Relaxed structures: Cd4SSe3

Films of Cd4SSe3 with (010) faces were cut to different thicknesses. Each has the bulk's composition, and bare surfaces. Indices refer to the conventional cell of the ordered crystal (Cm). On the hexagonal axes of the simpler crystal in which S and Se aren't told apart, (010) is of the type {11-20}. The in-plane lattice was held at the bulk's, and all atoms relaxed.

The (010) surface of Cd4SSe3 (Cm), 4.3 Å film, relaxed in PBE (Quantum ESPRESSO):
16
Lattice="14.1641 0.0003 0 0.0001 7.5161 0 0 0 15.1697" pbc="T T F"
Se 1.057 1.23 6.233
Se 11.633 6.276 6.188
Se 8.037 1.228 6.277
S 4.558 6.303 6.557
Cd 10.498 0.924 7.119
Cd 14.042 6.604 7.165
Cd 3.423 0.895 7.291
Cd 6.926 6.607 7.303
Cd 14.008 2.849 7.866
Cd 10.505 4.653 7.879
Cd 6.959 2.845 8.004
Cd 3.416 4.682 8.051
S 11.64 2.545 8.612
Se 0.955 4.985 8.892
Se 8.139 4.988 8.937
Se 4.551 2.518 8.982

The (010) surface of Cd4SSe3 (Cm), 6.5 Å film, relaxed in PBE (Quantum ESPRESSO):
24
Lattice="14.1641 0.0003 0 0.0001 7.5161 0 0 0 17.3394" pbc="T T F"
Se 0.888 1.415 6.313
Se 8.03 1.45 6.316
Se 11.526 6.053 6.33
S 4.485 6.188 6.466
Cd 3.347 0.838 6.906
Cd 10.48 0.842 6.943
Cd 13.993 6.63 6.892
Cd 6.874 6.715 6.906
Cd 0.089 2.437 8.67
S 11.594 2.406 8.67
Se 4.521 2.479 8.67
Cd 7.263 2.489 8.67
Cd 10.826 4.934 8.67
Se 1 5.021 8.67
Cd 3.755 5.084 8.67
Se 8.062 5.083 8.67
Cd 3.347 0.838 10.434
Cd 10.48 0.842 10.396
Cd 13.993 6.63 10.447
Cd 6.874 6.715 10.433
S 4.485 6.188 10.874
Se 0.888 1.415 11.026
Se 8.03 1.45 11.023
Se 11.526 6.053 11.009

The (010) surface of Cd4SSe3 (Cm), 8.7 Å film, relaxed in PBE (Quantum ESPRESSO):
32
Lattice="14.1641 0.0003 0 0.0001 7.5161 0 0 0 19.5091" pbc="T T F"
Se 0.886 1.369 6.249
Se 8.021 1.374 6.264
Se 11.521 6.135 6.276
S 4.469 6.224 6.505
Cd 3.301 0.842 7.03
Cd 13.964 6.642 7.002
Cd 6.849 6.705 7.041
Cd 10.449 0.863 7.062
Cd 0.036 2.487 8.501
Cd 7.179 2.5 8.505
Cd 10.753 4.931 8.504
Cd 3.689 5.055 8.608
Se 4.486 2.478 8.748
S 11.58 2.466 8.686
Se 0.967 5.022 8.731
Se 8.033 5.04 8.733
Se 0.951 1.282 10.776
Se 8.049 1.264 10.778
S 4.498 6.224 10.823
Se 11.568 6.236 10.761
Cd 10.771 1.297 10.901
Cd 3.671 1.173 11.005
Cd 7.118 6.245 11.008
Cd 0.097 6.257 11.004
Cd 3.367 4.62 12.447
Cd 6.882 2.884 12.507
Cd 13.931 2.947 12.468
Cd 10.383 4.6 12.479
S 11.551 2.466 13.004
Se 4.439 2.377 13.233
Se 0.939 5.132 13.245
Se 7.968 5.127 13.26

The (010) surface of Cd4SSe3 (Cm), 10.8 Å film, relaxed in PBE (Quantum ESPRESSO):
40
Lattice="14.1641 0.0003 0 0.0001 7.5161 0 0 0 21.6789" pbc="T T F"
Se 0.84 1.392 6.276
Se 8.01 1.413 6.289
Se 11.483 6.108 6.317
S 4.439 6.214 6.51
Cd 3.267 0.834 6.977
Cd 13.935 6.644 6.96
Cd 6.819 6.734 6.977
Cd 10.428 0.851 7.066
Cd 0.024 2.464 8.577
Cd 7.179 2.492 8.571
Cd 10.742 4.934 8.583
Se 0.972 4.998 8.644
Se 8.021 5.041 8.638
Se 4.479 2.501 8.654
S 11.568 2.462 8.692
Cd 3.692 5.081 8.664
Cd 3.639 1.201 10.839
Se 0.924 1.268 10.839
Se 8.04 1.288 10.839
Cd 10.748 1.279 10.839
Cd 0.071 6.231 10.839
Se 11.546 6.205 10.839
S 4.499 6.263 10.839
Cd 7.111 6.263 10.839
Se 4.479 2.501 13.024
S 11.568 2.462 12.987
Se 0.972 4.998 13.035
Se 8.021 5.041 13.041
Cd 3.692 5.081 13.015
Cd 0.024 2.464 13.102
Cd 7.179 2.492 13.108
Cd 10.742 4.934 13.096
Cd 10.428 0.851 14.613
Cd 3.267 0.834 14.702
Cd 13.935 6.644 14.719
Cd 6.819 6.734 14.702
S 4.439 6.214 15.169
Se 0.84 1.392 15.403
Se 8.01 1.413 15.39
Se 11.483 6.108 15.362
